Computed properties of La2Ag3Ga (Cm)

This crystal was derived from La2Ag3Zn (Cm) by replacing Zn by Ga.

Method
Structure relaxed by r2SCAN in our DFT code. Relaxed separately: the hybrid HSE06 (our DFT code).

Computing times, on virtual CPUs of a shared AMD EPYC server
Method | k-points | One run
r2SCAN (our DFT code) | 8×8×6 | 2.1 min on 1 CPU
r2SCAN+SOC (our DFT code) | 8×8×6 | 2.7 min on 2 CPUs
HSE06 (our DFT code) | 7×7×5 | 79 s on 6 CPUs
One run is the wall time to compute the 6-atom cell from scratch, at fixed geometry with those k-points, plus any analysis of its bands, orbitals and charges, which differs between methods.

The plasma energy is the unscreened one, from the bands' slopes on the Fermi surface, which was sampled on a fine grid of its own, and not on the k-mesh. It is not the plasmon's energy, which is shifted by transitions between bands. Among metals that have been measured, Drude fits to optical data mostly come within 10% of such values for simple and noble metals. They are up to about 40% lower for transition metals and their compounds, and lower still for strongly correlated ones. The mean over directions is a root mean square. The resistivity is only the part that phonons cause in a perfect, ordered crystal, by the Boltzmann equation with harmonic phonons and no thermal expansion. In tests, half of 74 compounds measured 1.1 to 2 times r2SCAN's value, or 1.2 to 2.1 times PBEsol's, in part from their defects. A quarter measured more, carbides often several times as much, and a few about a third less than was computed. The mean over directions is the inverse of the mean conductivity, and is near a polycrystal's value. HSE06 tends to make a metal's bands too wide and its moments too large, so a GGA is often nearer to measurement.

Structure
The crystal is monoclinic, Cm (No. 8), with a = 10.911 Å, b = 4.716 Å, c = 7.496 Å, β = 131.7°. Its sites are Ga 2a (0.2960, 0, 0.597); Ag 2a (0.6421, 0, 0.433), 2a (0.6214, 0, 0.830), 2a (0.3057, 0, 0.001); La 2a (0.0019, 0, 0.002), 2a (0.9349, 0, 0.431).

Properties
Formation energy (eV/atom): r2SCAN gives −0.414, HSE06 gives −0.411
Volume per atom (Å³): r2SCAN gives 24.01, HSE06 gives 24.37
Resistivity from phonons at 300 K (mean over directions), in μΩ cm: r2SCAN gives 66.5
Drude plasma energy (mean over directions), in eV: r2SCAN gives 2.96

It has no band gap in r2SCAN. It has none in HSE06 either.

Stability
At 0 K, r2SCAN finds no imaginary vibration in a supercell of 108 atoms. VdW-DF2 in the program VASP relaxes the crystal into a higher symmetry, or very nearly so.